Relaxed structures: CaCo4Cu3O12

In CaCo4Cu3O12, one Co atom in 8 was replaced by Ti, Mn or Ni. All runs used one cell of 40 atoms, in which the atoms and the lattice relaxed.

CaCo4Cu3O12 (Im-3), spin-polarized, relaxed in r2SCAN (VASP):
{"group": "Im-3", "cell": {"a": 7.142}, "sites": [["Ca", "2a", 0, 0, 0], ["Co", "8c", 0.25, 0.25, 0.25], ["Cu", "6b", 0, 0, 0.5], ["O", "24g", 0, 0.3081, 0.1769]]}

CaCo4Cu3O12 (Im-3), spin-polarized, relaxed in PBEsol (VASP) (doubtful):
{"group": "Im-3", "cell": {"a": 7.059}, "sites": [["Ca", "2a", 0, 0, 0], ["Co", "8c", 0.25, 0.25, 0.25], ["Cu", "6b", 0, 0, 0.5], ["O", "24g", 0, 0.3053, 0.1771]]}

Ti substituting for Co in CaCo4Cu3O12 (Im-3), 1 in 8, spin-polarized, relaxed in r2SCAN (VASP):
{"group": "R-3", "cell": {"a": 10.092, "c": 12.418}, "sites": [["Ca", "6c", 0, 0, 0.2535], ["Co", "3b", 0, 0, 0.5], ["Co", "9d", 0, 0.5, 0.5], ["Co", "9e", 0, 0.5, 0], ["Cu", "18f", 0.0018, 0.4996, 0.2491], ["O", "18f", 0.016, 0.1637, 0.4121], ["O", "18f", 0.0175, 0.1657, 0.9105], ["O", "18f", 0.0436, 0.2618, 0.7061], ["O", "18f", 0.0443, 0.2637, 0.2064], ["Ti", "3a", 0, 0, 0]]}

Ti substituting for Co in CaCo4Cu3O12 (Im-3), 1 in 8, spin-polarized, relaxed in PBEsol (VASP) (doubtful):
{"group": "R-3", "cell": {"a": 10.017, "c": 12.317}, "sites": [["Ca", "6c", 0, 0, 0.2561], ["Co", "3b", 0, 0, 0.5], ["Co", "9d", 0, 0.5, 0.5], ["Co", "9e", 0, 0.5, 0], ["Cu", "18f", 0.002, 0.4996, 0.2483], ["O", "18f", 0.0173, 0.1625, 0.4124], ["O", "18f", 0.0191, 0.1681, 0.9116], ["O", "18f", 0.0428, 0.2599, 0.7066], ["O", "18f", 0.0431, 0.2573, 0.2073], ["Ti", "3a", 0, 0, 0]]}

Ni substituting for Co in CaCo4Cu3O12 (Im-3), 1 in 8, spin-polarized, relaxed in r2SCAN (VASP):
{"group": "R-3", "cell": {"a": 10.106, "c": 12.372}, "sites": [["Ca", "6c", 0, 0, 0.2501], ["Co", "3a", 0, 0, 0], ["Co", "9d", 0, 0.5, 0.5], ["Co", "9e", 0, 0.5, 0], ["Cu", "18f", 0.0006, 0.5028, 0.7488], ["Ni", "3b", 0, 0, 0.5], ["O", "18f", 0.0142, 0.8531, 0.9121], ["O", "18f", 0.0191, 0.85, 0.4094], ["O", "18f", 0.0419, 0.7775, 0.205], ["O", "18f", 0.0457, 0.7829, 0.7063]]}

Ni substituting for Co in CaCo4Cu3O12 (Im-3), 1 in 8, spin-polarized, relaxed in PBEsol (VASP) (doubtful):
{"group": "R-3", "cell": {"a": 10.0, "c": 12.228}, "sites": [["Ca", "6c", 0, 0, 0.2506], ["Co", "3a", 0, 0, 0], ["Co", "9d", 0, 0.5, 0.5], ["Co", "9e", 0, 0.5, 0], ["Cu", "18f", 0.0001, 0.4998, 0.75], ["Ni", "3b", 0, 0, 0.5], ["O", "18f", 0.0158, 0.8537, 0.4101], ["O", "18f", 0.0165, 0.8556, 0.9108], ["O", "18f", 0.0427, 0.7805, 0.7074], ["O", "18f", 0.0428, 0.7799, 0.2073]]}
